Relaxed structures: Cs2Sb2STe3

In Cs2Sb2STe3, every S atom was replaced by O or Se. Each began in the structure of Cs2Sb2STe3, and the atoms and the lattice relaxed within its symmetry.

Cs2Sb2STe3 (P1), relaxed in MS0 (VASP):
8
Lattice="6.85 -0.3601 0.4563 -1.1647 7.4365 0.4093 -1.5757 -2.5583 7.0172" pbc="T T T"
S 3.303 0.41 0.626
Cs 6.697 -0.489 0.951
Te 4.213 3.215 3.207
Sb 3.836 0.487 3.659
Te 1.13 0.095 4.178
Cs 0.705 3.789 4.826
Te 4.475 0.717 6.523
Sb 1.806 0.219 7.312

Cs2Sb2OTe3 (P1), relaxed in PBEsol (our DFT code):
8
Lattice="7.2223 -1.0352 0.979 -1.9043 7.0078 -0.4816 -0.9067 -2.8942 6.2448" pbc="T T T"
Cs 0.124 -0.022 0.313
Sb 3.488 2.391 0.54
O 2.946 0.505 0.872
Sb 3.76 -0.349 2.715
Te 4.757 2.201 3.247
Te 1.229 -0.652 3.859
Cs 1.029 3.068 4.131
Te 5.067 -0.788 5.589

Cs2Sb2OTe3 (P1), relaxed in MS0 (VASP):
8
Lattice="7.4354 -1.1292 0.9792 -2.0221 7.2889 -0.3964 -0.9075 -2.9137 6.3111" pbc="T T T"
Cs 0.147 -0.008 0.308
Sb 3.613 2.417 0.574
O 3.05 0.536 0.92
Sb 3.856 -0.319 2.754
Te 4.82 2.237 3.303
Te 1.34 -0.596 3.911
Cs 0.972 3.229 4.263
Te 5.171 -0.82 5.664

Cs2Sb2SeTe3 (P1), relaxed in PBEsol (our DFT code):
8
Lattice="7.1224 -0.0315 0.4498 -0.8666 7.4641 -0.3848 -1.8445 -3.3688 6.5872" pbc="T T T"
Sb 3.713 3.025 0.245
Se 3.345 0.502 0.317
Cs 6.89 -0.115 0.676
Cs 1.047 3.784 3.048
Te 4.632 2.834 3.185
Sb 3.86 0.178 3.257
Te 1.146 0.038 3.854
Te 4.547 0.142 6.192

Cs2Sb2SeTe3 (P1), relaxed in MS0 (VASP):
8
Lattice="7.4222 -0.1377 0.3939 -1.0174 7.7291 -0.2594 -1.9272 -3.3464 6.6568" pbc="T T T"
Sb 3.794 3.021 0.241
Se 3.541 0.486 0.322
Cs 7.215 -0.196 0.583
Te 4.67 2.931 3.217
Cs 0.959 3.909 3.161
Sb 4.039 0.232 3.347
Te 1.314 0.018 3.854
Te 4.546 0.227 6.309
